Relaxed structures: TaCrAlC

Films of TaCrAlC with (11-20) faces were cut to different thicknesses. Each has the bulk's composition, and bare surfaces. Indices refer to the conventional cell of the ordered crystal (P-6m2). The in-plane lattice was held at the bulk's, and all atoms relaxed.

TaCrAlC (P-6m2), spin-polarized, relaxed in r2SCAN+rVV10:
{"group": "P-6m2", "cell": {"a": 2.996, "c": 13.389}, "sites": [["Al", "1a", 0, 0, 0], ["Al", "1d", "1/3", "2/3", 0.5], ["C", "2i", "2/3", "1/3", 0.231], ["Cr", "2h", "1/3", "2/3", 0.158], ["Ta", "2g", 0, 0, 0.3317]]}

The (11-20) surface of TaCrAlC (P-6m2), 4.5 Å film, spin-polarized, relaxed in r2SCAN (doubtful: the cell's symmetry or starting geometry may have kept it from a lower structure):
24
Lattice="13.4132 0 0 0 5.2009 0 0 0 15.9759" pbc="T T F"
C 3.117 4.349 6.506
C 10.296 4.349 6.506
Al 6.707 1.03 6.608
Al 0 2.282 6.669
Ta 4.511 2.842 6.661
Ta 8.902 2.842 6.661
Cr 2.021 0.649 6.962
Cr 11.392 0.649 6.962
Ta 4.432 0.092 7.988
Ta 8.981 0.092 7.988
C 3.189 1.835 7.988
C 10.224 1.835 7.988
Cr 2.127 3.412 7.988
Cr 11.286 3.412 7.988
Al 6.707 3.775 7.988
Al 0 4.768 7.988
Cr 2.021 0.649 9.014
Cr 11.392 0.649 9.014
Al 0 2.282 9.307
Ta 4.511 2.842 9.315
Ta 8.902 2.842 9.315
Al 6.707 1.03 9.368
C 3.117 4.349 9.47
C 10.296 4.349 9.47

The (11-20) surface of TaCrAlC (P-6m2), 4.5 Å film, spin-polarized, relaxed in PBEsol:
24
Lattice="13.1397 0 0 0 5.1545 0 0 0 15.9759" pbc="T T F"
C 3.032 4.305 6.522
C 10.107 4.305 6.522
Al 6.57 0.957 6.582
Ta 4.429 2.799 6.643
Ta 8.711 2.799 6.643
Al 0 2.34 6.664
Cr 1.949 0.67 6.976
Cr 11.191 0.67 6.976
Ta 4.349 0.089 7.988
Ta 8.79 0.089 7.988
C 3.141 1.829 7.988
C 9.999 1.829 7.988
Cr 2.118 3.4 7.988
Cr 11.022 3.4 7.988
Al 6.57 3.699 7.988
Al 0 4.676 7.988
Cr 1.949 0.67 8.999
Cr 11.191 0.67 8.999
Al 0 2.34 9.312
Ta 4.429 2.799 9.332
Ta 8.711 2.799 9.332
Al 6.57 0.957 9.394
C 3.032 4.305 9.454
C 10.107 4.305 9.454

The (11-20) surface of TaCrAlC (P-6m2), 6.0 Å film, spin-polarized, relaxed in r2SCAN:
32
Lattice="13.4132 0 0 0 5.2009 0 0 0 17.4639" pbc="T T F"
C 3.133 4.275 6.467
C 10.28 4.275 6.467
Cr 2.081 0.744 6.563
Cr 11.333 0.744 6.563
Ta 4.443 2.732 6.577
Ta 8.97 2.732 6.577
Al 6.707 0.985 6.685
Al 0 2.464 6.821
Ta 4.423 0.031 7.935
Ta 8.99 0.031 7.935
C 3.137 1.782 7.925
C 10.276 1.782 7.925
Al 6.707 3.583 7.917
Al 0 5.019 7.932
Cr 2.174 3.48 8
Cr 11.239 3.48 8
Cr 2.174 0.879 9.463
Cr 11.239 0.879 9.463
Al 6.707 0.983 9.547
Al 0 2.419 9.532
Ta 4.423 2.631 9.528
Ta 8.99 2.631 9.528
C 3.137 4.383 9.539
C 10.276 4.383 9.539
Al 0 5.065 10.643
Al 6.707 3.585 10.779
Ta 4.443 0.131 10.887
Ta 8.97 0.131 10.887
Cr 2.081 3.344 10.901
Cr 11.333 3.344 10.901
C 3.133 1.675 10.997
C 10.28 1.675 10.997

The (11-20) surface of TaCrAlC (P-6m2), 6.0 Å film, spin-polarized, relaxed in PBEsol:
32
Lattice="13.1397 0 0 0 5.1545 0 0 0 17.4639" pbc="T T F"
C 3.011 4.31 6.479
C 10.128 4.31 6.479
Al 6.57 0.967 6.592
Ta 4.31 2.718 6.552
Ta 8.83 2.718 6.552
Al 0 2.553 6.664
Cr 1.923 0.681 6.771
Cr 11.216 0.681 6.771
Ta 4.328 0.044 7.922
Ta 8.811 0.044 7.922
C 3.08 1.76 7.942
C 10.06 1.76 7.942
Al 6.57 3.499 7.9
Cr 2.132 3.422 8.012
Cr 11.008 3.422 8.012
Al 0 4.911 8.133
Al 0 2.333 9.331
Cr 2.132 0.845 9.451
Cr 11.008 0.845 9.451
Ta 4.328 2.621 9.542
Ta 8.811 2.621 9.542
C 3.08 4.338 9.522
C 10.06 4.338 9.522
Al 6.57 0.921 9.564
Cr 1.923 3.258 10.692
Cr 11.216 3.258 10.692
Al 0 5.131 10.799
Ta 4.31 0.141 10.912
Ta 8.83 0.141 10.912
Al 6.57 3.545 10.872
C 3.011 1.732 10.985
C 10.128 1.732 10.985

The (11-20) surface of TaCrAlC (P-6m2), 7.4 Å film, spin-polarized, relaxed in r2SCAN:
40
Lattice="13.4132 0 0 0 5.2009 0 0 0 18.9518" pbc="T T F"
C 3.138 4.272 6.464
C 10.275 4.272 6.464
Cr 2.052 0.733 6.578
Cr 11.361 0.733 6.578
Ta 4.459 2.725 6.574
Ta 8.955 2.725 6.574
Al 6.707 0.957 6.656
Al 0 2.509 6.804
Ta 4.422 0.022 7.925
Ta 8.991 0.022 7.925
C 3.13 1.771 7.906
C 10.284 1.771 7.906
Al 6.707 3.592 7.928
Cr 2.172 3.463 7.976
Cr 11.241 3.463 7.976
Al 0 5.054 8.05
Al 6.707 0.836 9.476
Cr 2.178 0.895 9.476
Cr 11.236 0.895 9.476
Al 0 2.552 9.476
Ta 4.479 2.639 9.476
Ta 8.934 2.639 9.476
C 3.14 4.364 9.476
C 10.273 4.364 9.476
Al 0 5.054 10.902
Ta 4.422 0.022 11.027
Ta 8.991 0.022 11.027
C 3.13 1.771 11.046
C 10.284 1.771 11.046
Cr 2.172 3.463 10.976
Cr 11.241 3.463 10.976
Al 6.707 3.592 11.024
Al 0 2.509 12.148
Al 6.707 0.957 12.296
Cr 2.052 0.733 12.374
Cr 11.361 0.733 12.374
Ta 4.459 2.725 12.378
Ta 8.955 2.725 12.378
C 3.138 4.272 12.487
C 10.275 4.272 12.487

The (11-20) surface of TaCrAlC (P-6m2), 7.4 Å film, spin-polarized, relaxed in PBEsol (doubtful):
40
Lattice="13.1397 0 0 0 5.1545 0 0 0 18.9518" pbc="T T F"
Ta 4.293 2.713 6.536
Ta 8.847 2.713 6.536
C 2.984 4.296 6.488
C 10.156 4.296 6.488
Al 6.57 0.972 6.558
Cr 1.951 0.694 6.788
Cr 11.189 0.694 6.788
Al 0 2.511 6.808
Ta 4.343 0.031 7.908
Ta 8.797 0.031 7.908
C 3.075 1.754 7.945
C 10.064 1.754 7.945
Al 6.57 3.492 7.853
Cr 2.123 3.434 8.038
Cr 11.017 3.434 8.038
Al 0 4.972 8.108
Al 6.57 0.81 9.476
Cr 2.124 0.875 9.476
Cr 11.015 0.875 9.476
Al 0 2.5 9.476
Ta 4.372 2.592 9.476
Ta 8.767 2.592 9.476
C 3.118 4.336 9.476
C 10.022 4.336 9.476
Al 0 4.972 10.844
Cr 2.123 3.434 10.914
Cr 11.017 3.434 10.914
Ta 4.343 0.031 11.043
Ta 8.797 0.031 11.043
C 3.075 1.754 11.007
C 10.064 1.754 11.007
Al 6.57 3.492 11.099
Al 0 2.511 12.144
Cr 1.951 0.694 12.164
Cr 11.189 0.694 12.164
Al 6.57 0.972 12.394
Ta 4.293 2.713 12.415
Ta 8.847 2.713 12.415
C 2.984 4.296 12.464
C 10.156 4.296 12.464

The (11-20) surface of TaCrAlC (P-6m2), 7.4 Å film, spin-polarized, relaxed in r2SCAN+rVV10:
40
Lattice="13.3912 0 0 0 5.1886 0 0 0 18.9518" pbc="T T F"
C 3.129 4.262 6.467
C 10.262 4.262 6.467
Cr 2.047 0.733 6.58
Cr 11.345 0.733 6.58
Al 6.696 0.943 6.646
Ta 4.45 2.715 6.574
Ta 8.941 2.715 6.574
Al 0 2.515 6.8
Ta 4.417 0.021 7.928
Ta 8.974 0.021 7.928
C 3.123 1.767 7.91
C 10.268 1.767 7.91
Al 6.696 3.576 7.931
Cr 2.168 3.457 7.979
Cr 11.224 3.457 7.979
Al 0 5.048 8.054
Al 6.696 0.836 9.476
Cr 2.173 0.894 9.476
Cr 11.218 0.894 9.476
Al 0 2.545 9.476
Ta 4.472 2.632 9.476
Ta 8.919 2.632 9.476
C 3.135 4.355 9.476
C 10.256 4.355 9.476
Al 0 5.048 10.897
Ta 4.417 0.021 11.024
Ta 8.974 0.021 11.024
C 3.123 1.767 11.042
C 10.268 1.767 11.042
Cr 2.168 3.457 10.973
Cr 11.224 3.457 10.973
Al 6.696 3.576 11.02
Al 0 2.515 12.152
Al 6.696 0.943 12.305
Cr 2.047 0.733 12.372
Cr 11.345 0.733 12.372
Ta 4.45 2.715 12.378
Ta 8.941 2.715 12.378
C 3.129 4.262 12.485
C 10.262 4.262 12.485
